Crystal record: Zn5STe4 (I-4m2)

This crystal was derived from Cd5STe4 (I-4m2; itself made from CdTe by substitution) by replacing Cd by Zn.

r2SCAN: meta-GGA DFT (our DFT code), gave the structure
HSE06: hybrid DFT (VASP), at the r2SCAN geometry

Computing times, on virtual CPUs of a shared AMD EPYC server
Method | k-points | One run
r2SCAN (our DFT code) | 7×7×7 | 2.6 min on 1 CPU
MS1 (VASP) | 7×7×7 | not given
SCAN (VASP) | 7×7×7 | not given
HSE06 (VASP) | 4×4×4 | not given
r2SCAN50 (our DFT code) | 4×4×4 | 1.9 min on 4 CPUs
One run is the wall time to compute the 10-atom cell from scratch, at fixed geometry with those k-points, plus any analysis of its bands, orbitals and charges, which differs between methods.

Spin-orbit coupling is left out of the properties listed below, though the crystal holds Te. The formation energy's elemental references include the S8 molecule. For the thermal conductivity, force constants were fitted to randomly displaced supercells, with k-meshes of their own, for the phonons' Boltzmann equation with three-phonon, four-phonon and isotope scattering. The crystal is perfect, ordered and at its 0 K volume, and conduction and scattering by electrons are left out. With r2SCAN or PBEsol, half of about 90 measured crystals came within a fifth and nine in ten within a factor of 2, not counting the softest and most anharmonic, for which no value is given. A random alloy can conduct several times less than an ordered one, and tens of times less if its masses differ widely. A learned potential lacks long-range dipole forces, and is typically 10 to 25% from DFT.

The crystal is tetragonal (I-4m2). Its primitive cell in POSCAR format:
Zn5STe4
1.0
0 -4.234 0
-4.234 0 0
2.117 -2.117 -14.8377
S Zn Te
1 5 4
Direct
0.25 0.25 0.5
0.7099 0.2901 0.5801
0.1053 0.8947 0.7895
0.5 0.5 0
0.8947 0.1053 0.2105
0.2901 0.7099 0.4199
0.0526 0.4474 0.8948
0.4474 0.0526 0.1052
0.8424 0.6576 0.3152
0.6576 0.8424 0.6848

At 0 K, r2SCAN finds no imaginary vibration at the zone centre.

Property | Method and value
Band gap (eV) | r2SCAN gives 1.63, HSE06 gives 2.08
Formation energy (eV/atom) | r2SCAN gives −0.615
Volume per atom (Å³) | r2SCAN gives 26.60
Mean lattice thermal conductivity at 300 K (W/(m K)) | r2SCAN gives 9.56

In r2SCAN the gap is direct; the valence edge is mainly Te p; the conduction edge is mainly Zn s and Te s. r2SCAN50 typically makes a semiconductor's gap 2.2 eV too wide. The hybrid r2SCAN50 in our DFT code disagrees on the band gap, giving 4.48 eV. LDA in the program Quantum ESPRESSO disagrees on the band gap, giving 0.91 eV.